Cu6AlSn (Pmm2)

This crystal was modelled from Cu3Sn (Pmmn) by replacing 50% of the Sn by Al in an ordered pattern.

Our DFT code relaxed the cell in PBE, with our DFT code's soft PAW datasets, plane waves to 420 eV, Gaussian smearing of 0.1 eV. A copy was also relaxed with the machine-learned potential PET-MAD-S 1.6.

Computing times, on virtual CPUs of a shared Intel Xeon (Granite Rapids) server
Method | k-points | One run
PBE (our DFT code) | 8×6×7 | 3.1 min on 1 CPU
r2SCAN+rVV10 (VASP) | 8×6×7 | not given
PET-MAD-S 1.6 | n/a | under 1 s on 1 CPU
One run is the wall time to compute the 8-atom cell from scratch, at fixed geometry with those k-points, plus any analysis of its bands, orbitals and charges, which differs between methods.

The density of states is a broadened average over interpolated bands, and can be 20% or more from the value at the Fermi level itself. PBE: This metal's shear constants change too much with the k-mesh or smearing to give.

data_Cu6AlSn
_symmetry_space_group_name_H-M 'Pmm2'
_symmetry_Int_Tables_number 25
_cell_length_a 4.289
_cell_length_b 5.453
_cell_length_c 4.639
_cell_angle_alpha 90
_cell_angle_beta 90
_cell_angle_gamma 90
loop_
_atom_site_label
_atom_site_fract_x
_atom_site_fract_y
_atom_site_fract_z
Cu1 0.5 0 0.3062
Cu2 0 0.2652 0.168
Cu3 0.5 0.2652 0.8427
Cu4 0 0.5 0.6664
Al1 0.5 0.5 0.3366
Sn1 0 0 0.6694

At 0 K, PBE finds no imaginary vibration at the zone centre.

Method | Formation energy (eV/atom) | Volume per atom (Å³) | Bulk modulus (GPa) | Density of states within 0.4 eV of E_F (states/eV per atom)
PBE | −0.078 | 13.56 | 120 | 0.29
PET-MAD-S 1.6 | −0.078 | 13.04 | 121 | n/a

It has no band gap in PBE.